Relaxed structures: HgI

A uniaxial stress strained HgI along [100]. Positive strain is tensile. The atoms and the rest of the lattice relaxed, so that the only stress is the imposed one.

HgI (I4/mmm), relaxed in LDA (VASP):
{"group": "I4/mmm", "cell": {"a": 4.699, "c": 11.631}, "sites": [["Hg", "4e", 0, 0, 0.1126], ["I", "4e", 0, 0, 0.3507]]}

HgI (I4/mmm), relaxed in BLYP+D3(BJ) (SIESTA) (doubtful: it relaxed to a cell whose proportions differ from the given one's by over 8%):
{"group": "I4/mmm", "cell": {"a": 4.583, "c": 11.887}, "sites": [["Hg", "4e", 0, 0, 0.1109], ["I", "4e", 0, 0, 0.3541]]}

HgI (I4/mmm), -0.75% uniaxial strain along [100], relaxed in r2SCAN+D3(BJ) (VASP):
{"group": "Immm", "cell": {"a": 4.902, "b": 4.974, "c": 11.772}, "sites": [["Hg", "4i", 0, 0, 0.1115], ["I", "4i", 0, 0, 0.3466]]}

HgI (I4/mmm), -0.75% uniaxial strain along [100], relaxed in rev-vdW-DF2 (Quantum ESPRESSO):
{"group": "Immm", "cell": {"a": 4.898, "b": 4.971, "c": 11.816}, "sites": [["Hg", "4i", 0, 0, 0.1121], ["I", "4i", 0, 0, 0.3485]]}

HgI (I4/mmm), -0.75% uniaxial strain along [100], relaxed in LDA (VASP):
{"group": "Immm", "cell": {"a": 4.664, "b": 4.729, "c": 11.633}, "sites": [["Hg", "4i", 0, 0, 0.1126], ["I", "4i", 0, 0, 0.3507]]}

HgI (I4/mmm), -0.75% uniaxial strain along [100], relaxed in BLYP+D3(BJ) (SIESTA):
{"group": "Immm", "cell": {"a": 4.547, "b": 4.608, "c": 11.891}, "sites": [["Hg", "4i", 0, 0, 0.1109], ["I", "4i", 0, 0, 0.3541]]}

HgI (I4/mmm), +0.75% uniaxial strain along [100], relaxed in r2SCAN+D3(BJ) (VASP):
{"group": "Immm", "cell": {"a": 4.904, "b": 4.976, "c": 11.771}, "sites": [["Hg", "4i", 0, 0, 0.1115], ["I", "4i", 0, 0, 0.3466]]}

HgI (I4/mmm), +0.75% uniaxial strain along [100], relaxed in rev-vdW-DF2 (Quantum ESPRESSO):
{"group": "Immm", "cell": {"a": 4.905, "b": 4.972, "c": 11.813}, "sites": [["Hg", "4i", 0, 0, 0.1121], ["I", "4i", 0, 0, 0.3485]]}

HgI (I4/mmm), +0.75% uniaxial strain along [100], relaxed in LDA (VASP):
{"group": "Immm", "cell": {"a": 4.668, "b": 4.734, "c": 11.629}, "sites": [["Hg", "4i", 0, 0, 0.1126], ["I", "4i", 0, 0, 0.3507]]}

HgI (I4/mmm), +0.75% uniaxial strain along [100], relaxed in BLYP+D3(BJ) (SIESTA):
{"group": "Immm", "cell": {"a": 4.556, "b": 4.616, "c": 11.882}, "sites": [["Hg", "4i", 0, 0, 0.1109], ["I", "4i", 0, 0, 0.3541]]}

HgI (I4/mmm), +1.5% uniaxial strain along [100], relaxed in r2SCAN+D3(BJ) (VASP):
{"group": "Immm", "cell": {"a": 4.871, "b": 5.013, "c": 11.77}, "sites": [["Hg", "4i", 0, 0, 0.1116], ["I", "4i", 0, 0, 0.3466]]}

HgI (I4/mmm), +1.5% uniaxial strain along [100], relaxed in rev-vdW-DF2 (Quantum ESPRESSO):
{"group": "Immm", "cell": {"a": 4.869, "b": 5.009, "c": 11.813}, "sites": [["Hg", "4i", 0, 0, 0.1121], ["I", "4i", 0, 0, 0.3485]]}

HgI (I4/mmm), +1.5% uniaxial strain along [100], relaxed in LDA (VASP):
{"group": "Immm", "cell": {"a": 4.637, "b": 4.77, "c": 11.627}, "sites": [["Hg", "4i", 0, 0, 0.1126], ["I", "4i", 0, 0, 0.3507]]}

HgI (I4/mmm), +1.5% uniaxial strain along [100], relaxed in BLYP+D3(BJ) (SIESTA):
{"group": "Immm", "cell": {"a": 4.533, "b": 4.651, "c": 11.878}, "sites": [["Hg", "4i", 0, 0, 0.1109], ["I", "4i", 0, 0, 0.3541]]}

HgI (I4/mmm), +1.5% uniaxial strain along [100], other dimensions held, relaxed in r2SCAN+D3(BJ) (VASP):
{"group": "Immm", "cell": {"a": 4.939, "b": 5.013, "c": 11.772}, "sites": [["Hg", "4i", 0, 0, 0.1116], ["I", "4i", 0, 0, 0.3462]]}

HgI (I4/mmm), +1.5% uniaxial strain along [100], other dimensions held, relaxed in rev-vdW-DF2 (Quantum ESPRESSO):
{"group": "Immm", "cell": {"a": 4.935, "b": 5.009, "c": 11.815}, "sites": [["Hg", "4i", 0, 0, 0.1121], ["I", "4i", 0, 0, 0.3481]]}

HgI (I4/mmm), +1.5% uniaxial strain along [100], other dimensions held, relaxed in LDA (VASP):
{"group": "Immm", "cell": {"a": 4.699, "b": 4.77, "c": 11.631}, "sites": [["Hg", "4i", 0, 0, 0.1126], ["I", "4i", 0, 0, 0.3503]]}

HgI (I4/mmm), +1.5% uniaxial strain along [100], other dimensions held, relaxed in BLYP+D3(BJ) (SIESTA):
{"group": "Immm", "cell": {"a": 4.582, "b": 4.651, "c": 11.884}, "sites": [["Hg", "4i", 0, 0, 0.111], ["I", "4i", 0, 0, 0.354]]}
